Computed properties of Mo3Ni (Pm-3m)

Mo3Ni was built from Fe3Pt (Pm-3m) by replacing Pt by Ni, then replacing Fe by Mo.

How was it computed?
We optimised the atoms and lattice with plane-wave PBEsol in VASP, keeping the symmetry. For comparison we relaxed it with the machine-learned potential PET-OMat-S and r2SCAN (VASP).

Computing times, on virtual CPUs of a shared server
Method | k-points | One run
PBEsol (VASP) | 10×10×10 | 43 s on 1 CPU
r2SCAN (VASP) | 10×10×10 | 2 min on 2 CPUs
PET-OMat-S | n/a | under 1 s on 1 CPU
One run is the wall time to compute the 4-atom cell from scratch, at fixed geometry with those k-points, plus any analysis of its bands, orbitals and charges, which differs between methods.

The density of states is a broadened average over interpolated bands, and can be 20% or more from the value at the Fermi level itself. The properties listed below are for a state with no moment on Ni. The Fermi velocity is from interpolated bands, which at times puts it 10 to 20% too low.

Where are the atoms?
{"space_group": "Pm-3m (No. 221)", "abc_angstrom": [3.831, 3.831, 3.831], "angles": [90, 90, 90], "sites": [["Mo", "3c", 0, 0.5, 0.5], ["Ni", "1a", 0, 0, 0]]}

What is known of its stability?
At 0 K, PBEsol finds no imaginary vibration at the zone centre. In PBEsol it is unstable against its elements.

What does the calculation predict?
Property | Method and value
Formation energy (eV/atom) | PBEsol gives 0.097, PET-OMat-S gives 0.109, r2SCAN gives 0.148
Volume per atom (Å³) | PBEsol gives 14.05, PET-OMat-S gives 14.46, r2SCAN gives 14.33
Bulk modulus (GPa) | PBEsol gives 263, PET-OMat-S gives 219
Density of states at E_F (states/eV per atom) | PBEsol gives 0.81, r2SCAN gives 0.79
Shear modulus (GPa) | PBEsol gives 86, PET-OMat-S gives 46
Debye temperature from elasticity (K) | PBEsol gives 402, PET-OMat-S gives 298
Highest phonon at Γ (cm⁻¹) | PBEsol gives 268, PET-OMat-S gives 246
Mean Fermi velocity (10⁵ m/s) | PBEsol gives 5.4, r2SCAN gives 5.5

It has no band gap in PBEsol, and the states at the Fermi level are mainly Mo d and Ni d.